Relaxed structures: NbIr2Cu

The amount of Fe in NbIr2Cu was varied, by putting it in place of one Cu atom in cells of 32 and 20 atoms. In each cell the atoms and the lattice relaxed.

NbIr2Cu (I4/mmm), relaxed in PBEsol:
{"group": "I4/mmm", "cell": {"a": 3.939, "c": 7.338}, "sites": [["Cu", "2b", 0, 0, 0.5], ["Ir", "4d", 0, 0.5, 0.25], ["Nb", "2a", 0, 0, 0]]}

NbIr2Cu (I4/mmm), relaxed in HSE06:
{"group": "I4/mmm", "cell": {"a": 4.007, "c": 7.155}, "sites": [["Cu", "2b", 0, 0, 0.5], ["Ir", "4d", 0, 0.5, 0.25], ["Nb", "2a", 0, 0, 0]]}

NbIr2Cu (I4/mmm), relaxed in HISS:
{"group": "I4/mmm", "cell": {"a": 4.013, "c": 7.075}, "sites": [["Cu", "2b", 0, 0, 0.5], ["Ir", "4d", 0, 0.5, 0.25], ["Nb", "2a", 0, 0, 0]]}

Fe substituting for Cu in NbIr2Cu (I4/mmm), 12.5% Fe, spin-polarized, relaxed in PBEsol:
{"group": "I4/mmm", "cell": {"a": 7.863, "c": 14.733}, "sites": [["Cu", "2b", 0, 0, 0.5], ["Cu", "4c", 0, 0.5, 0], ["Cu", "8f", 0.25, 0.25, 0.25], ["Fe", "2a", 0, 0, 0], ["Ir", "16n", 0, 0.2484, 0.1245], ["Ir", "16n", 0, 0.2513, 0.3744], ["Nb", "4d", 0, 0.5, 0.25], ["Nb", "4e", 0, 0, 0.2506], ["Nb", "8h", 0.2499, 0.2499, 0.5]]}

Fe substituting for Cu in NbIr2Cu (I4/mmm), 12.5% Fe, spin-polarized, relaxed in r2SCAN:
{"group": "I4/mmm", "cell": {"a": 7.971, "c": 14.588}, "sites": [["Cu", "2b", 0, 0, 0.5], ["Cu", "4c", 0, 0.5, 0], ["Cu", "8f", 0.25, 0.25, 0.25], ["Fe", "2a", 0, 0, 0], ["Ir", "16n", 0, 0.2495, 0.1247], ["Ir", "16n", 0, 0.2507, 0.3743], ["Nb", "4d", 0, 0.5, 0.25], ["Nb", "4e", 0, 0, 0.2499], ["Nb", "8h", 0.2489, 0.2489, 0.5]]}

Fe substituting for Cu in NbIr2Cu (I4/mmm), 12.5% Fe, spin-polarized, relaxed in HSE06 (doubtful):
{"group": "I4/mmm", "cell": {"a": 8.022, "c": 14.323}, "sites": [["Cu", "2b", 0, 0, 0.5], ["Cu", "4c", 0, 0.5, 0], ["Cu", "8f", 0.25, 0.25, 0.25], ["Fe", "2a", 0, 0, 0], ["Ir", "16n", 0, 0.25, 0.1246], ["Ir", "16n", 0, 0.2504, 0.3743], ["Nb", "4d", 0, 0.5, 0.25], ["Nb", "4e", 0, 0, 0.2495], ["Nb", "8h", 0.2481, 0.2481, 0.5]]}

Fe substituting for Cu in NbIr2Cu (I4/mmm), 12.5% Fe, spin-polarized, relaxed in HISS (doubtful):
{"group": "I4/mmm", "cell": {"a": 8.036, "c": 14.166}, "sites": [["Cu", "2b", 0, 0, 0.5], ["Cu", "4c", 0, 0.5, 0], ["Cu", "8f", 0.25, 0.25, 0.25], ["Fe", "2a", 0, 0, 0], ["Ir", "16n", 0, 0.2502, 0.3742], ["Ir", "16n", 0, 0.2504, 0.1246], ["Nb", "4d", 0, 0.5, 0.25], ["Nb", "4e", 0, 0, 0.2493], ["Nb", "8h", 0.2476, 0.2476, 0.5]]}

Fe substituting for Cu in NbIr2Cu (I4/mmm), 20% Fe, spin-polarized, relaxed in PBEsol:
{"group": "I4/m", "cell": {"a": 8.764, "c": 7.407}, "sites": [["Cu", "8h", 0.0998, 0.2989, 0], ["Fe", "2b", 0, 0, 0.5], ["Ir", "4d", 0, 0.5, 0.25], ["Ir", "16i", 0.1, 0.8008, 0.2514], ["Nb", "2a", 0, 0, 0], ["Nb", "8h", 0.0978, 0.2991, 0.5]]}

Fe substituting for Cu in NbIr2Cu (I4/mmm), 20% Fe, spin-polarized, relaxed in r2SCAN (doubtful):
{"group": "I4/m", "cell": {"a": 8.898, "c": 7.325}, "sites": [["Cu", "8h", 0.1002, 0.2992, 0], ["Fe", "2b", 0, 0, 0.5], ["Ir", "4d", 0, 0.5, 0.25], ["Ir", "16i", 0.1001, 0.8001, 0.2507], ["Nb", "2a", 0, 0, 0], ["Nb", "8h", 0.0987, 0.3007, 0.5]]}

Fe substituting for Cu in NbIr2Cu (I4/mmm), 20% Fe, spin-polarized, relaxed in HSE06 (doubtful):
{"group": "I4/m", "cell": {"a": 8.967, "c": 7.177}, "sites": [["Cu", "8h", 0.1003, 0.2993, 0], ["Fe", "2b", 0, 0, 0.5], ["Ir", "4d", 0, 0.5, 0.25], ["Ir", "16i", 0.1002, 0.7998, 0.2505], ["Nb", "2a", 0, 0, 0], ["Nb", "8h", 0.0987, 0.3014, 0.5]]}

Fe substituting for Cu in NbIr2Cu (I4/mmm), 20% Fe, spin-polarized, relaxed in HISS (doubtful):
{"group": "I4/m", "cell": {"a": 9.01, "c": 7.059}, "sites": [["Cu", "8h", 0.1003, 0.2995, 0], ["Fe", "2b", 0, 0, 0.5], ["Ir", "4d", 0, 0.5, 0.25], ["Ir", "16i", 0.1004, 0.7997, 0.2502], ["Nb", "2a", 0, 0, 0], ["Nb", "8h", 0.0988, 0.3017, 0.5]]}
